Crystal record: HgZn4S5 (I-4m2)

HgZn4S5 was derived from CdZn4S5 (I-4m2; itself made from CdZn4Se5 by substitution) by replacing Cd by Hg.

We optimised the atoms and lattice with plane-wave PBE in VASP, keeping the symmetry. We then ran the hybrid B3LYP (VASP) on the result. For comparison we relaxed it with the machine-learned potential PET-MAD-S 1.6.

Computing times, on virtual CPUs of a shared server
Method | k-points | One run
PBE (VASP) | 6×6×6 | 4.8 min on 1 CPU
B3LYP (VASP) | 3×3×3 | 5.4 min on 8 CPUs
PET-MAD-S 1.6 | n/a | under 1 s on 1 CPU
One run is the wall time to compute the 10-atom cell from scratch, at fixed geometry with those k-points, plus any analysis of its bands, orbitals and charges, which differs between methods.

Spin-orbit coupling is left out of the properties listed below, though the crystal holds Hg. The formation energy's elemental references include the S8 molecule.

The crystal is tetragonal (I-4m2). Its primitive cell in JSON:
{"lattice_angstrom": [[0.5372, -2.7121, -2.7648], [0.5372, -2.7121, 2.7648], [-13.7373, -2.7209, -2.7648]], "species": ["S", "S", "S", "S", "S", "Zn", "Zn", "Zn", "Zn", "Hg"], "fractional": [[0.25, 0.25, 0.5], [0.6546, 0.8454, 0.6909], [0.0596, 0.4404, 0.8807], [0.4404, 0.0596, 0.1193], [0.8454, 0.6546, 0.3091], [0.8932, 0.1068, 0.2135], [0.2977, 0.7023, 0.4045], [0.7023, 0.2977, 0.5955], [0.1068, 0.8932, 0.7865], [0.5, 0.5, 0.0]]}

Property | Method and value
Band gap (eV) | PBE gives 1.18, B3LYP gives 2.53
Formation energy (eV/atom) | PBE gives −0.656, PET-MAD-S 1.6 gives −0.854
Volume per atom (Å³) | PBE gives 21.41, PET-MAD-S 1.6 gives 20.76
Bulk modulus (GPa) | PET-MAD-S 1.6 gives 71

In PBE the gap is direct; the valence edge is mainly S p; the conduction edge is mainly S s, Zn s and Hg s.

At 0 K, PET-MAD-S 1.6 finds no imaginary vibration in a supercell of 40 atoms.